InGa7Sb8 (R3m)

This crystal was built from InGa7P8 (R3m; itself made from GaP by substitution) by replacing P by Sb.

Method
r2SCAN: meta-GGA DFT, gave the structure
HSE06: hybrid DFT, at the r2SCAN geometry

Computing times, on virtual CPUs of a shared AMD EPYC server
Method | k-points | One run
r2SCAN | 7×7×7 | 2.9 min on 4 CPUs
HSE06 | 4×4×4 | 85 s on 8 CPUs
HSE12s | 4×4×4 | 86 s on 8 CPUs
One run is the wall time to compute the 16-atom cell from scratch, at fixed geometry with those k-points, plus any analysis of its bands, orbitals and charges, which differs between methods.

Spin-orbit coupling is left out of the properties listed below, though the crystal holds Sb. For the thermal conductivity, force constants were fitted to randomly displaced supercells, with k-meshes of their own, for the phonons' Boltzmann equation with three-phonon, four-phonon and isotope scattering. The crystal is perfect, ordered and at its 0 K volume, and conduction and scattering by electrons are left out. With r2SCAN or PBEsol, half of about 90 measured crystals came within a fifth and nine in ten within a factor of 2, not counting the softest and most anharmonic, for which no value is given. Where a gap was too narrow for Born charges, long-range dipole forces are left out, which in tests changed a value by up to about 10%. A random alloy can conduct several times less than an ordered one, and tens of times less if its masses differ widely. A learned potential lacks long-range dipole forces, and is typically 10 to 25% from DFT.

Structure
The crystal is trigonal, R3m (No. 160, hexagonal axes), with a = 4.374 Å, c = 85.799 Å. Its sites are Sb 3a (0, 0, 0.9690), 3a (0, 0, 0.5946), 3a (0, 0, 0.2202), 3a (0, 0, 0.8459), 3a (0, 0, 0.4668), 3a (0, 0, 0.0923), 3a (0, 0, 0.7179), 3a (0, 0, 0.3435); Ga 3a (0, 0, 0), 3a (0, 0, 0.6256), 3a (0, 0, 0.2511), 3a (0, 0, 0.8767), 3a (0, 0, 0.1233), 3a (0, 0, 0.7489), 3a (0, 0, 0.3744); In 3a (0, 0, 0.4997).

Stability
At 0 K, r2SCAN finds no imaginary vibration at the zone centre, though the machine-learned potential PET-OMat-S+D3(BJ) finds a vibration that is very soft or unstable.

Properties
Band gap (eV): r2SCAN gives 0.11, HSE06 gives 0.47
Formation energy (eV/atom): r2SCAN gives −0.223
Volume per atom (Å³): r2SCAN gives 29.61
Mean lattice thermal conductivity at 300 K (W/(m K)): r2SCAN gives 17.0

The r2SCAN gap is so narrow that the bands may be crossed or inverted. The machine-learned potential PET-OMat-S+D3(BJ) disagrees on the mean lattice thermal conductivity at 300 K, giving 6.8 W/(m K).

Experiment
The measured band gap is 0.549 eV (Teng et al., n.d.; one of 2 reports; on samples of about this composition whose sites are disordered), while HSE06 gives 0.47 eV.